Relaxed structures: ScPO4

In ScPO4, every P atom was replaced by As or Sb. Each began in the structure of ScPO4, and the atoms and the lattice relaxed within its symmetry.

ScPO4 (I-4), relaxed in revPBE+D3(BJ)-ATM (our DFT code):
{"group": "I-4", "cell": {"a": 5.329, "c": 7.995}, "sites": [["O", "8g", 0.1075, 0.7133, 0.1391], ["P", "2c", 0, 0.5, 0.25], ["Sc", "2a", 0, 0, 0]]}

ScPO4 (I-4), relaxed in r2SCAN (our DFT code):
{"group": "I-4", "cell": {"a": 5.687, "c": 8.045}, "sites": [["O", "8g", 0.0056, 0.7196, 0.1402], ["P", "2c", 0, 0.5, 0.25], ["Sc", "2a", 0, 0, 0]]}

ScAsO4 (I-4), relaxed in PBEsol (VASP) (doubtful):
{"group": "I-4", "cell": {"a": 5.726, "c": 8.302}, "sites": [["As", "2c", 0, 0.5, 0.25], ["O", "8g", 0.0791, 0.7297, 0.133], ["Sc", "2a", 0, 0, 0]]}

ScAsO4 (I-4), relaxed in revPBE+D3(BJ)-ATM (our DFT code):
{"group": "I-4", "cell": {"a": 5.449, "c": 8.233}, "sites": [["As", "2c", 0, 0.5, 0.25], ["O", "8g", 0.1261, 0.7246, 0.1327], ["Sc", "2a", 0, 0, 0]]}

ScSbO4 (I-4), relaxed in revPBE+D3(BJ)-ATM (our DFT code):
{"group": "I-4", "cell": {"a": 5.773, "c": 8.627}, "sites": [["O", "8g", 0.1212, 0.7413, 0.1265], ["Sb", "2c", 0, 0.5, 0.25], ["Sc", "2a", 0, 0, 0]]}

ScAsO4 (I-4), held on the lattice of ScPO4, relaxed in PBEsol (VASP) (doubtful):
{"group": "I-4", "cell": {"a": 5.687, "c": 8.05}, "sites": [["As", "2c", 0, 0.5, 0.25], ["O", "8g", 0.0962, 0.7267, 0.131], ["Sc", "2a", 0, 0, 0]]}

ScAsO4 (I-4), held on the lattice of ScPO4, relaxed in revPBE+D3(BJ)-ATM (our DFT code):
{"group": "I-4", "cell": {"a": 5.327, "c": 7.996}, "sites": [["As", "2c", 0, 0.5, 0.25], ["O", "8g", 0.1467, 0.721, 0.131], ["Sc", "2a", 0, 0, 0]]}

ScAsO4 (I-4), held on the lattice of ScPO4, relaxed in r2SCAN (our DFT code):
{"group": "I-4", "cell": {"a": 5.685, "c": 8.044}, "sites": [["As", "2c", 0, 0.5, 0.25], ["O", "8g", 0.0916, 0.725, 0.132], ["Sc", "2a", 0, 0, 0]]}
